Relaxed structures: Cd4HgTe5

In Cd4HgTe5, every Cd atom was replaced by Mg or Zn. Each began in the structure of Cd4HgTe5, and the atoms and the lattice relaxed within its symmetry.

Zn4HgTe5 (Imm2), held on the lattice of Cd4HgTe5, relaxed in PBE (VASP):
{"group": "Imm2", "cell": {"a": 4.695, "b": 23.427, "c": 6.616}, "sites": [["Hg", "2b", 0, 0.5, 0.0045], ["Te", "2a", 0, 0, 0.781], ["Te", "4d", 0, 0.2003, 0.7441], ["Te", "4d", 0, 0.3943, 0.7417], ["Zn", "4d", 0, 0.1038, 0.0011], ["Zn", "4d", 0, 0.2979, 0.9954]]}
